Computed properties of BaPb2Br3I3 (P-6)

This crystal was built from BaBrI (P-62m) by replacing 66.7% of the Ba by Pb in an ordered pattern.

Method
Structure relaxed by PBEsol in the program VASP. Relaxed separately: the hybrid HSE06 (VASP) and the machine-learned potential PET-OMat-S+D3(BJ).

Computing times, on virtual CPUs of a shared Intel Xeon server
Method | k-points | One run
PBEsol (VASP) | 4×4×5 | 2.7 min on 1 CPU
r2SCAN (VASP) | 4×4×5 | 4.7 min on 1 CPU
DD-RSH-CAM (VASP) | 2×2×3 | 3.4 min on 4 CPUs
HSE06 (VASP) | 2×2×3 | 3 min on 8 CPUs
PET-OMat-S+D3(BJ) | n/a | under 1 s on 1 CPU
One run is the wall time to compute the 9-atom cell from scratch, at fixed geometry with those k-points, plus any analysis of its bands, orbitals and charges, which differs between methods. One run of DD-RSH-CAM (VASP) leaves out the run for its permittivity. Semilocal runs correct the energies, forces and stresses of HSE06 (VASP) for a coarse k-mesh, and a single run's time leaves them out.

A machine-learned potential finds that this structure, once disturbed, distorts and gains at least 47 meV per atom. Spin-orbit coupling is left out of the properties listed below, though the crystal holds I and Pb. The formation energy's elemental references include the Br2 molecule and the I2 molecule. The HSE06 k-mesh is coarse, which can put its gap about 0.05 eV off.

Structure
data_BaPb2Br3I3
_symmetry_space_group_name_H-M 'P-6'
_symmetry_Int_Tables_number 174
_cell_length_a 8.37
_cell_length_b 8.37
_cell_length_c 4.808
_cell_angle_alpha 90
_cell_angle_beta 90
_cell_angle_gamma 120
loop_
_atom_site_label
_atom_site_fract_x
_atom_site_fract_y
_atom_site_fract_z
Br1 0.2486 0.2511 0.5
I1 0.0145 0.4123 0
Pb1 0 0 0
Pb2 0.3333 0.6667 0.5
Ba1 0.6667 0.3333 0.5

Stability
At 0 K, PBEsol finds a vibration that is very soft or unstable.

Properties
Band gap (eV): PBEsol gives 2.59, HSE06 gives 3.54
Formation energy (eV/atom): PBEsol gives −1.346, HSE06 gives −1.337, PET-OMat-S+D3(BJ) gives −1.484
Volume per atom (Å³): PBEsol gives 32.42, HSE06 gives 34.12, PET-OMat-S+D3(BJ) gives 33.31
Bulk modulus (GPa): PBEsol gives 36, PET-OMat-S+D3(BJ) gives 34
Harmonic-mean electron mass (m_e): PBEsol gives 0.677, HSE06 gives 0.665
Harmonic-mean hole mass (m_e): PBEsol gives 0.68, HSE06 gives 0.73

In PBEsol the gap is indirect; the valence edge is mainly Br p and I p; the conduction edge is mainly Pb p.